CoPd4Al2 (Pnma)

The starting structure is that of Pd5Ga2 (Pnma), with the Pd on one of its sites replaced by Co, and Ga replaced by Al.

VASP relaxed the atoms and the lattice in PBE, with PBE PAW potentials (Al, Co, Pd), a 520 eV cutoff, Gaussian smearing of 0.1 eV and 5×7×2 k-points along the computed cell's own vectors. The spins are collinear and spin–orbit coupling is left out, so no moment has an orbital part. An atom's moment is the part within a sphere round it, so the atoms' moments needn't add up to the cell's. In a test, such moments on V to Ni lay typically 0.2 to 0.4 μB from measured ordered moments. In a test, a search of spin orders like the one below ended with antiparallel spins for three in four known antiferromagnets, and with parallel ones for seven in eight ferromagnets.

Computing times, on virtual CPUs of a shared Intel Xeon server
Method | k-points | Work | Runs | Total CPU time
PBE (VASP) | 5×7×2 | 1 cell of 28 atoms, relaxed | 4 | 4.9 h
A total includes any relaxation, mostly from another method's geometry, and further runs for band edges, spin states, other properties or references, whose cells and meshes can differ.

The PBE formation energy is against the pure elements, each relaxed by the same method, and has no fitted corrections. In a test on known compounds, such values lay typically 0.05 eV per atom from measured enthalpies, and over 0.18 in one case of ten. It doesn't show whether the crystal is stable against other compounds.

Net spin moment of the 28-atom cell: PBE gives 6.72 μB
Formation energy: PBE gives −0.589 eV/atom
Volume: PBE gives 14.26 Å³ per atom

In PBE the state given has parallel spins, and no gap or one of under 0.1 eV. Its spins started with sizes of 2.5 μB on Co. The crystal was first relaxed from a start with parallel spins, and two other patterns of signs were then tried at that geometry. The first state is the one given. The nearest other had antiparallel spins that cancel, and lay 4 meV per atom of Co above it. So small a difference leaves the true order open. The relaxation kept the symmetry of the atoms and their starting spins. Any distortions of under 0.02 Å were then averaged out.

The crystal is orthorhombic, Pnma (No. 62), with a = 5.345 Å, b = 4.062 Å, c = 18.384 Å. These and the sites are of the conventional cell, and the computed one has 28 atoms.

Element | Site | Position | Spin moment in PBE (μB)
Al | 4c | 0.1911, 3/4, 0.0454 | 0.00
Al | 4c | 0.1784, 3/4, 0.3269 | −0.02
Co | 4c | 0.3677, 1/4, 0.2622 | 1.62
Pd | 4c | 0.1712, 3/4, 0.4714 | 0.00
Pd | 4c | 0.4573, 1/4, 0.4050 | 0.03
Pd | 4c | 0.1594, 3/4, 0.1881 | 0.04
Pd | 4c | 0.4569, 1/4, 0.1228 | 0.05